Relaxed structures: SrGaSi

In SrGaSi, one Ga atom in 8 was replaced by Ni, Zn or Ge. All runs used one cell of 24 atoms, in which the atoms and the lattice relaxed.

SrGaSi (P-6m2), relaxed in r2SCAN:
{"group": "P-6m2", "cell": {"a": 4.179, "c": 4.735}, "sites": [["Ga", "1b", 0, 0, 0.5], ["Si", "1f", "2/3", "1/3", 0.5], ["Sr", "1c", "1/3", "2/3", 0]]}

SrGaSi (P-6m2), relaxed in PBEsol:
{"group": "P-6m2", "cell": {"a": 4.162, "c": 4.635}, "sites": [["Ga", "1b", 0, 0, 0.5], ["Si", "1d", "1/3", "2/3", 0.5], ["Sr", "1e", "2/3", "1/3", 0]]}

SrGaSi (P-6m2), relaxed in HSE06:
{"group": "P-6m2", "cell": {"a": 4.187, "c": 4.74}, "sites": [["Ga", "1b", 0, 0, 0.5], ["Si", "1f", "2/3", "1/3", 0.5], ["Sr", "1c", "1/3", "2/3", 0]]}

Ni substituting for Ga in SrGaSi (P-6m2), 1 in 8, relaxed in r2SCAN:
{"group": "P-6m2", "cell": {"a": 8.341, "c": 9.459}, "sites": [["Ga", "1b", 0, 0, 0.5], ["Ga", "3j", 0.0095, 0.5047, 0], ["Ga", "3k", 0.5002, 0.0004, 0.5], ["Ni", "1a", 0, 0, 0], ["Si", "1e", "2/3", "1/3", 0], ["Si", "1f", "2/3", "1/3", 0.5], ["Si", "3j", 0.1561, 0.3121, 0], ["Si", "3k", 0.1667, 0.3334, 0.5], ["Sr", "2h", "1/3", "2/3", 0.2445], ["Sr", "6n", 0.3288, 0.1644, 0.243]]}

Ni substituting for Ga in SrGaSi (P-6m2), 1 in 8, relaxed in PBEsol:
{"group": "P-6m2", "cell": {"a": 8.305, "c": 9.269}, "sites": [["Ga", "1b", 0, 0, 0.5], ["Ga", "3j", 0.0098, 0.5049, 0], ["Ga", "3k", 0.5003, 0.0005, 0.5], ["Ni", "1a", 0, 0, 0], ["Si", "1e", "2/3", "1/3", 0], ["Si", "1f", "2/3", "1/3", 0.5], ["Si", "3j", 0.156, 0.312, 0], ["Si", "3k", 0.1667, 0.3334, 0.5], ["Sr", "2h", "1/3", "2/3", 0.2459], ["Sr", "6n", 0.3289, 0.1644, 0.2436]]}

Ni substituting for Ga in SrGaSi (P-6m2), 1 in 8, relaxed in HSE06:
{"group": "P-6m2", "cell": {"a": 8.362, "c": 9.458}, "sites": [["Ga", "1b", 0, 0, 0.5], ["Ga", "3j", 0.0109, 0.5054, 0], ["Ga", "3k", 0.5003, 0.0006, 0.5], ["Ni", "1a", 0, 0, 0], ["Si", "1e", "2/3", "1/3", 0], ["Si", "1f", "2/3", "1/3", 0.5], ["Si", "3j", 0.156, 0.3121, 0], ["Si", "3k", 0.1667, 0.3334, 0.5], ["Sr", "2h", "1/3", "2/3", 0.2438], ["Sr", "6n", 0.3276, 0.1638, 0.2414]]}

Zn substituting for Ga in SrGaSi (P-6m2), 1 in 8, relaxed in r2SCAN:
{"group": "P-6m2", "cell": {"a": 8.369, "c": 9.458}, "sites": [["Ga", "1b", 0, 0, 0.5], ["Ga", "3j", 0.0031, 0.5015, 0], ["Ga", "3k", 0.0006, 0.5003, 0.5], ["Si", "1e", "2/3", "1/3", 0], ["Si", "1f", "2/3", "1/3", 0.5], ["Si", "3j", 0.1643, 0.3286, 0], ["Si", "3k", 0.1667, 0.3334, 0.5], ["Sr", "2h", "1/3", "2/3", 0.2469], ["Sr", "6n", 0.3338, 0.1669, 0.2489], ["Zn", "1a", 0, 0, 0]]}

Zn substituting for Ga in SrGaSi (P-6m2), 1 in 8, relaxed in PBEsol:
{"group": "P-6m2", "cell": {"a": 8.337, "c": 9.252}, "sites": [["Ga", "1b", 0, 0, 0.5], ["Ga", "3j", 0.003, 0.5015, 0], ["Ga", "3k", 0.0006, 0.5003, 0.5], ["Si", "1e", "2/3", "1/3", 0], ["Si", "1f", "2/3", "1/3", 0.5], ["Si", "3j", 0.1642, 0.3285, 0], ["Si", "3k", 0.1667, 0.3334, 0.5], ["Sr", "2h", "1/3", "2/3", 0.2471], ["Sr", "6n", 0.3336, 0.1668, 0.2491], ["Zn", "1a", 0, 0, 0]]}

Zn substituting for Ga in SrGaSi (P-6m2), 1 in 8, relaxed in HSE06:
{"group": "P-6m2", "cell": {"a": 8.392, "c": 9.463}, "sites": [["Ga", "1b", 0, 0, 0.5], ["Ga", "3j", 0.0031, 0.5016, 0], ["Ga", "3k", 0.0007, 0.5003, 0.5], ["Si", "1e", "2/3", "1/3", 0], ["Si", "1f", "2/3", "1/3", 0.5], ["Si", "3j", 0.1648, 0.3296, 0], ["Si", "3k", 0.1667, 0.3334, 0.5], ["Sr", "2h", "1/3", "2/3", 0.2467], ["Sr", "6n", 0.3339, 0.167, 0.2489], ["Zn", "1a", 0, 0, 0]]}

Ge substituting for Ga in SrGaSi (P-6m2), 1 in 8, relaxed in r2SCAN:
{"group": "P-6m2", "cell": {"a": 8.361, "c": 9.445}, "sites": [["Ga", "1b", 0, 0, 0.5], ["Ga", "3j", 0.5006, 0.0012, 0], ["Ga", "3k", 0.5005, 0.001, 0.5], ["Ge", "1a", 0, 0, 0], ["Si", "1e", "2/3", "1/3", 0], ["Si", "1f", "2/3", "1/3", 0.5], ["Si", "3j", 0.1689, 0.3379, 0], ["Si", "3k", 0.1665, 0.333, 0.5], ["Sr", "2h", "1/3", "2/3", 0.2507], ["Sr", "6n", 0.3302, 0.1651, 0.2485]]}

Ge substituting for Ga in SrGaSi (P-6m2), 1 in 8, relaxed in PBEsol:
{"group": "P-6m2", "cell": {"a": 8.331, "c": 9.232}, "sites": [["Ga", "1b", 0, 0, 0.5], ["Ga", "3j", 0.5006, 0.0012, 0], ["Ga", "3k", 0.5005, 0.0011, 0.5], ["Ge", "1a", 0, 0, 0], ["Si", "1e", "2/3", "1/3", 0], ["Si", "1f", "2/3", "1/3", 0.5], ["Si", "3j", 0.1687, 0.3374, 0], ["Si", "3k", 0.1665, 0.333, 0.5], ["Sr", "2h", "1/3", "2/3", 0.251], ["Sr", "6n", 0.3306, 0.1653, 0.2486]]}

Ge substituting for Ga in SrGaSi (P-6m2), 1 in 8, relaxed in HSE06:
{"group": "P-6m2", "cell": {"a": 8.374, "c": 9.449}, "sites": [["Ga", "1b", 0, 0, 0.5], ["Ga", "3j", 0.5007, 0.0013, 0], ["Ga", "3k", 0.5005, 0.0011, 0.5], ["Ge", "1a", 0, 0, 0], ["Si", "1e", "2/3", "1/3", 0], ["Si", "1f", "2/3", "1/3", 0.5], ["Si", "3j", 0.1687, 0.3374, 0], ["Si", "3k", 0.1665, 0.333, 0.5], ["Sr", "2h", "1/3", "2/3", 0.2506], ["Sr", "6n", 0.3299, 0.1649, 0.2483]]}
